Relaxed structures: ScZn2

In ScZn2, every Sc atom was replaced by Ti, Zr or Hf. Each began in the structure of ScZn2, and the atoms and the lattice relaxed within its symmetry.

ScZn2 (P-3m1), relaxed in PBEsol (our DFT code):
{"group": "P-3m1", "cell": {"a": 4.499, "c": 5.601}, "sites": [["Sc", "2d", "1/3", "2/3", 0.1964], ["Zn", "1a", 0, 0, 0], ["Zn", "1b", 0, 0, 0.5], ["Zn", "2d", "1/3", "2/3", 0.6856]]}

ScZn2 (P-3m1), relaxed in optB86b-vdW (VASP):
{"group": "P-3m1", "cell": {"a": 4.538, "c": 5.644}, "sites": [["Sc", "2d", "1/3", "2/3", 0.1972], ["Zn", "1a", 0, 0, 0], ["Zn", "1b", 0, 0, 0.5], ["Zn", "2d", "1/3", "2/3", 0.6876]]}

ScZn2 (P-3m1), relaxed in vdW-DF3-opt2 (Quantum ESPRESSO):
{"group": "P-3m1", "cell": {"a": 4.514, "c": 5.617}, "sites": [["Sc", "2d", "1/3", "2/3", 0.1981], ["Zn", "1a", 0, 0, 0], ["Zn", "1b", 0, 0, 0.5], ["Zn", "2d", "1/3", "2/3", 0.6883]]}

ScZn2 (P-3m1), relaxed in r2SCAN+SOC (our DFT code):
{"group": "P-3m1", "cell": {"a": 4.537, "c": 5.636}, "sites": [["Sc", "2d", "1/3", "2/3", 0.1979], ["Zn", "1a", 0, 0, 0], ["Zn", "1b", 0, 0, 0.5], ["Zn", "2d", "1/3", "2/3", 0.6877]]}

ScZn2 (P-3m1), relaxed in HSE06 (our DFT code):
{"group": "P-3m1", "cell": {"a": 4.569, "c": 5.73}, "sites": [["Sc", "2d", "1/3", "2/3", 0.19], ["Zn", "1a", 0, 0, 0], ["Zn", "1b", 0, 0, 0.5], ["Zn", "2d", "1/3", "2/3", 0.6799]]}

ScZn2 (P-3m1), relaxed in WC (SIESTA):
{"group": "P-3m1", "cell": {"a": 4.466, "c": 5.563}, "sites": [["Sc", "2d", "1/3", "2/3", 0.1957], ["Zn", "1a", 0, 0, 0], ["Zn", "1b", 0, 0, 0.5], ["Zn", "2d", "1/3", "2/3", 0.6833]]}

TiZn2 (P-3m1), relaxed in r2SCAN (our DFT code):
{"group": "P-3m1", "cell": {"a": 4.32, "c": 5.456}, "sites": [["Ti", "2d", "1/3", "2/3", 0.177], ["Zn", "1a", 0, 0, 0], ["Zn", "1b", 0, 0, 0.5], ["Zn", "2d", "1/3", "2/3", 0.6723]]}

TiZn2 (P-3m1), relaxed in PBEsol (our DFT code):
{"group": "P-3m1", "cell": {"a": 4.298, "c": 5.413}, "sites": [["Ti", "2d", "1/3", "2/3", 0.1806], ["Zn", "1a", 0, 0, 0], ["Zn", "1b", 0, 0, 0.5], ["Zn", "2d", "1/3", "2/3", 0.675]]}

TiZn2 (P-3m1), relaxed in optB86b-vdW (VASP):
{"group": "P-3m1", "cell": {"a": 4.331, "c": 5.462}, "sites": [["Ti", "2d", "1/3", "2/3", 0.1792], ["Zn", "1a", 0, 0, 0], ["Zn", "1b", 0, 0, 0.5], ["Zn", "2d", "1/3", "2/3", 0.6747]]}

TiZn2 (P-3m1), relaxed in vdW-DF3-opt2 (Quantum ESPRESSO):
{"group": "P-3m1", "cell": {"a": 4.313, "c": 5.433}, "sites": [["Ti", "2d", "1/3", "2/3", 0.1818], ["Zn", "1a", 0, 0, 0], ["Zn", "1b", 0, 0, 0.5], ["Zn", "2d", "1/3", "2/3", 0.6767]]}

TiZn2 (P-3m1), relaxed in r2SCAN+SOC (our DFT code):
{"group": "P-3m1", "cell": {"a": 4.319, "c": 5.456}, "sites": [["Ti", "2d", "1/3", "2/3", 0.177], ["Zn", "1a", 0, 0, 0], ["Zn", "1b", 0, 0, 0.5], ["Zn", "2d", "1/3", "2/3", 0.6723]]}

TiZn2 (P-3m1), relaxed in HSE06 (our DFT code):
{"group": "P-3m1", "cell": {"a": 4.34, "c": 5.521}, "sites": [["Ti", "2d", "1/3", "2/3", 0.1691], ["Zn", "1a", 0, 0, 0], ["Zn", "1b", 0, 0, 0.5], ["Zn", "2d", "1/3", "2/3", 0.6681]]}

TiZn2 (P-3m1), relaxed in WC (SIESTA):
{"group": "P-3m1", "cell": {"a": 4.291, "c": 5.406}, "sites": [["Ti", "2d", "1/3", "2/3", 0.1796], ["Zn", "1a", 0, 0, 0], ["Zn", "1b", 0, 0, 0.5], ["Zn", "2d", "1/3", "2/3", 0.6731]]}

ZrZn2 (P63/mmc), unstable to distortion according to a learned potential, relaxed in r2SCAN (our DFT code):
{"group": "P6_3/mmc", "cell": {"a": 4.564, "c": 5.596}, "sites": [["Zn", "2a", 0, 0, 0], ["Zn", "2d", "1/3", "2/3", 0.75], ["Zr", "2c", "1/3", "2/3", 0.25]]}

ZrZn2 (P63/mmc), unstable to distortion according to a learned potential, relaxed in PBEsol (our DFT code):
{"group": "P6_3/mmc", "cell": {"a": 4.529, "c": 5.559}, "sites": [["Zn", "2a", 0, 0, 0], ["Zn", "2d", "1/3", "2/3", 0.75], ["Zr", "2c", "1/3", "2/3", 0.25]]}

ZrZn2 (P63/mmc), unstable to distortion according to a learned potential, relaxed in optB86b-vdW (VASP):
{"group": "P6_3/mmc", "cell": {"a": 4.566, "c": 5.602}, "sites": [["Zn", "2a", 0, 0, 0], ["Zn", "2d", "1/3", "2/3", 0.75], ["Zr", "2c", "1/3", "2/3", 0.25]]}

ZrZn2 (P63/mmc), unstable to distortion according to a learned potential, relaxed in vdW-DF3-opt2 (Quantum ESPRESSO):
{"group": "P6_3/mmc", "cell": {"a": 4.546, "c": 5.584}, "sites": [["Zn", "2a", 0, 0, 0], ["Zn", "2d", "1/3", "2/3", 0.75], ["Zr", "2c", "1/3", "2/3", 0.25]]}

ZrZn2 (P63/mmc), unstable to distortion according to a learned potential, relaxed in r2SCAN+SOC (our DFT code):
{"group": "P6_3/mmc", "cell": {"a": 4.564, "c": 5.595}, "sites": [["Zn", "2a", 0, 0, 0], ["Zn", "2d", "1/3", "2/3", 0.75], ["Zr", "2c", "1/3", "2/3", 0.25]]}

ZrZn2 (P63/mmc), unstable to distortion according to a learned potential, relaxed in HSE06 (our DFT code):
{"group": "P6_3/mmc", "cell": {"a": 4.59, "c": 5.627}, "sites": [["Zn", "2a", 0, 0, 0], ["Zn", "2d", "1/3", "2/3", 0.75], ["Zr", "2c", "1/3", "2/3", 0.25]]}

ZrZn2 (P63/mmc), unstable to distortion according to a learned potential, relaxed in WC (SIESTA):
{"group": "P6_3/mmc", "cell": {"a": 4.511, "c": 5.548}, "sites": [["Zn", "2a", 0, 0, 0], ["Zn", "2d", "1/3", "2/3", 0.75], ["Zr", "2c", "1/3", "2/3", 0.25]]}

HfZn2 (P-3m1), relaxed in r2SCAN (our DFT code):
{"group": "P-3m1", "cell": {"a": 4.481, "c": 5.654}, "sites": [["Hf", "2d", "1/3", "2/3", 0.1872], ["Zn", "1a", 0, 0, 0], ["Zn", "1b", 0, 0, 0.5], ["Zn", "2d", "1/3", "2/3", 0.6751]]}

HfZn2 (P-3m1), relaxed in PBEsol (our DFT code):
{"group": "P-3m1", "cell": {"a": 4.45, "c": 5.638}, "sites": [["Hf", "2d", "1/3", "2/3", 0.1851], ["Zn", "1a", 0, 0, 0], ["Zn", "1b", 0, 0, 0.5], ["Zn", "2d", "1/3", "2/3", 0.6719]]}

HfZn2 (P-3m1), relaxed in optB86b-vdW (VASP):
{"group": "P-3m1", "cell": {"a": 4.486, "c": 5.667}, "sites": [["Hf", "2d", "1/3", "2/3", 0.1863], ["Zn", "1a", 0, 0, 0], ["Zn", "1b", 0, 0, 0.5], ["Zn", "2d", "1/3", "2/3", 0.6742]]}

HfZn2 (P-3m1), relaxed in vdW-DF3-opt2 (Quantum ESPRESSO):
{"group": "P-3m1", "cell": {"a": 4.464, "c": 5.638}, "sites": [["Hf", "2d", "1/3", "2/3", 0.1883], ["Zn", "1a", 0, 0, 0], ["Zn", "1b", 0, 0, 0.5], ["Zn", "2d", "1/3", "2/3", 0.6759]]}

HfZn2 (P-3m1), relaxed in r2SCAN+SOC (our DFT code):
{"group": "P-3m1", "cell": {"a": 4.482, "c": 5.644}, "sites": [["Hf", "2d", "1/3", "2/3", 0.1881], ["Zn", "1a", 0, 0, 0], ["Zn", "1b", 0, 0, 0.5], ["Zn", "2d", "1/3", "2/3", 0.6763]]}

HfZn2 (P-3m1), relaxed in HSE06 (our DFT code):
{"group": "P-3m1", "cell": {"a": 4.511, "c": 5.744}, "sites": [["Hf", "2d", "1/3", "2/3", 0.1791], ["Zn", "1a", 0, 0, 0], ["Zn", "1b", 0, 0, 0.5], ["Zn", "2d", "1/3", "2/3", 0.6676]]}

HfZn2 (P-3m1), relaxed in WC (SIESTA):
{"group": "P-3m1", "cell": {"a": 4.422, "c": 5.609}, "sites": [["Hf", "2d", "1/3", "2/3", 0.1833], ["Zn", "1a", 0, 0, 0], ["Zn", "1b", 0, 0, 0.5], ["Zn", "2d", "1/3", "2/3", 0.6679]]}

TiZn2 (P-3m1), held on the lattice of ScZn2, relaxed in r2SCAN (our DFT code):
{"group": "P-3m1", "cell": {"a": 4.537, "c": 5.638}, "sites": [["Ti", "2d", "1/3", "2/3", 0.1748], ["Zn", "1a", 0, 0, 0], ["Zn", "1b", 0, 0, 0.5], ["Zn", "2d", "1/3", "2/3", 0.6762]]}

TiZn2 (P-3m1), held on the lattice of ScZn2, relaxed in PBEsol (our DFT code):
{"group": "P-3m1", "cell": {"a": 4.499, "c": 5.601}, "sites": [["Ti", "2d", "1/3", "2/3", 0.1792], ["Zn", "1a", 0, 0, 0], ["Zn", "1b", 0, 0, 0.5], ["Zn", "2d", "1/3", "2/3", 0.6785]]}

TiZn2 (P-3m1), held on the lattice of ScZn2, relaxed in optB86b-vdW (VASP):
{"group": "P-3m1", "cell": {"a": 4.538, "c": 5.644}, "sites": [["Ti", "2d", "1/3", "2/3", 0.1787], ["Zn", "1a", 0, 0, 0], ["Zn", "1b", 0, 0, 0.5], ["Zn", "2d", "1/3", "2/3", 0.6795]]}

TiZn2 (P-3m1), held on the lattice of ScZn2, relaxed in vdW-DF3-opt2 (Quantum ESPRESSO):
{"group": "P-3m1", "cell": {"a": 4.514, "c": 5.618}, "sites": [["Ti", "2d", "1/3", "2/3", 0.1815], ["Zn", "1a", 0, 0, 0], ["Zn", "1b", 0, 0, 0.5], ["Zn", "2d", "1/3", "2/3", 0.681]]}

TiZn2 (P-3m1), held on the lattice of ScZn2, relaxed in r2SCAN+SOC (our DFT code):
{"group": "P-3m1", "cell": {"a": 4.537, "c": 5.636}, "sites": [["Ti", "2d", "1/3", "2/3", 0.1756], ["Zn", "1a", 0, 0, 0], ["Zn", "1b", 0, 0, 0.5], ["Zn", "2d", "1/3", "2/3", 0.6768]]}

TiZn2 (P-3m1), held on the lattice of ScZn2, relaxed in HSE06 (our DFT code):
{"group": "P-3m1", "cell": {"a": 4.569, "c": 5.73}, "sites": [["Ti", "2d", "1/3", "2/3", 0.1614], ["Zn", "1a", 0, 0, 0], ["Zn", "1b", 0, 0, 0.5], ["Zn", "2d", "1/3", "2/3", 0.6709]]}

TiZn2 (P-3m1), held on the lattice of ScZn2, relaxed in WC (SIESTA):
{"group": "P-3m1", "cell": {"a": 4.464, "c": 5.564}, "sites": [["Ti", "2d", "1/3", "2/3", 0.1794], ["Zn", "1a", 0, 0, 0], ["Zn", "1b", 0, 0, 0.5], ["Zn", "2d", "1/3", "2/3", 0.6757]]}
